Relaxed structures: Co3Pd2Ni3

The amount of Fe in Co3Pd2Ni3 was varied, by putting it in place of one Ni atom (site 2 of 3) in cells of 32 and 16 atoms. In each cell the atoms and the lattice relaxed.

Co3Pd2Ni3 (P3m1), spin-polarized, relaxed in r2SCAN (our DFT code):
{"group": "P3m1", "cell": {"a": 2.579, "c": 16.514}, "sites": [["Co", "1c", "2/3", "1/3", 0.0517], ["Co", "1c", "2/3", "1/3", 0.3167], ["Co", "1c", "2/3", "1/3", 0.8159], ["Ni", "1a", 0, 0, 0.4326], ["Ni", "1a", 0, 0, 0.6994], ["Ni", "1a", 0, 0, 0.9341], ["Pd", "1a", 0, 0, 0.1839], ["Pd", "1c", "2/3", "1/3", 0.5658]]}

Fe substituting for Ni (site 2 of 3) in Co3Pd2Ni3 (P3m1), 8.33% Fe, spin-polarized, relaxed in PBEsol (VASP):
{"group": "P3m1", "cell": {"a": 5.134, "c": 16.346}, "sites": [["Co", "1b", "1/3", "2/3", 0.0526], ["Co", "1b", "1/3", "2/3", 0.316], ["Co", "1b", "1/3", "2/3", 0.8154], ["Co", "3d", 0.3328, 0.1664, 0.8161], ["Co", "3d", 0.3329, 0.1665, 0.0523], ["Co", "3d", 0.3337, 0.1669, 0.3164], ["Fe", "1a", 0, 0, 0.6996], ["Ni", "1a", 0, 0, 0.4321], ["Ni", "1a", 0, 0, 0.9342], ["Ni", "3d", 0.0005, 0.5003, 0.6988], ["Ni", "3d", 0.0008, 0.5004, 0.432], ["Ni", "3d", 0.0011, 0.5005, 0.9347], ["Pd", "1a", 0, 0, 0.1843], ["Pd", "1b", "1/3", "2/3", 0.565], ["Pd", "3d", 0.3336, 0.1668, 0.5658], ["Pd", "3d", 0.5, 0, 0.1842]]}

Fe substituting for Ni (site 2 of 3) in Co3Pd2Ni3 (P3m1), 8.33% Fe, spin-polarized, relaxed in r2SCAN (our DFT code):
{"group": "P3m1", "cell": {"a": 5.164, "c": 16.542}, "sites": [["Co", "1b", "1/3", "2/3", 0.0524], ["Co", "1b", "1/3", "2/3", 0.3163], ["Co", "1b", "1/3", "2/3", 0.8145], ["Co", "3d", 0.3322, 0.1661, 0.0523], ["Co", "3d", 0.3336, 0.1668, 0.3167], ["Co", "3d", 0.3339, 0.1669, 0.8162], ["Fe", "1a", 0, 0, 0.6995], ["Ni", "1a", 0, 0, 0.4324], ["Ni", "1a", 0, 0, 0.9339], ["Ni", "3d", 0.0003, 0.5001, 0.6983], ["Ni", "3d", 0.0013, 0.5006, 0.4323], ["Ni", "3d", 0.0022, 0.5011, 0.935], ["Pd", "1a", 0, 0, 0.1841], ["Pd", "1b", "1/3", "2/3", 0.5647], ["Pd", "3d", 0, 0.5, 0.1842], ["Pd", "3d", 0.3338, 0.1669, 0.5657]]}

Fe substituting for Ni (site 2 of 3) in Co3Pd2Ni3 (P3m1), 16.7% Fe, spin-polarized, relaxed in PBEsol (VASP):
16
Lattice="2.5671 0 0 -1.2835 2.2231 0 0 0 32.7584" pbc="T T T"
Co 1.284 0.741 0.841
Pd 0 0 2.995
Co 1.284 0.741 5.15
Ni 0 0 7.048
Pd 1.284 0.741 9.237
Fe 0 0 11.41
Co 1.284 0.741 13.404
Ni 0 0 15.345
Co 1.284 0.741 17.271
Pd 0 0 19.424
Co 1.284 0.741 21.582
Ni 0 0 23.474
Pd 1.284 0.741 25.652
Ni 0 0 27.829
Co 1.284 0.741 29.732
Ni 0 0 31.672

Fe substituting for Ni (site 2 of 3) in Co3Pd2Ni3 (P3m1), 16.7% Fe, spin-polarized, relaxed in r2SCAN (our DFT code):
16
Lattice="2.584 0 0 -1.292 2.2378 0 0 0 33.1527" pbc="T T T"
Co 1.292 0.746 0.824
Pd 0 0 3.001
Co 1.292 0.746 5.19
Ni 0 0 7.114
Pd 1.292 0.746 9.32
Fe 0 0 11.525
Co 1.292 0.746 13.604
Ni 0 0 15.557
Co 1.292 0.746 17.496
Pd 0 0 19.677
Co 1.292 0.746 21.866
Ni 0 0 23.774
Pd 1.292 0.746 25.969
Ni 0 0 28.172
Co 1.292 0.746 30.092
Ni 0 0 32.041
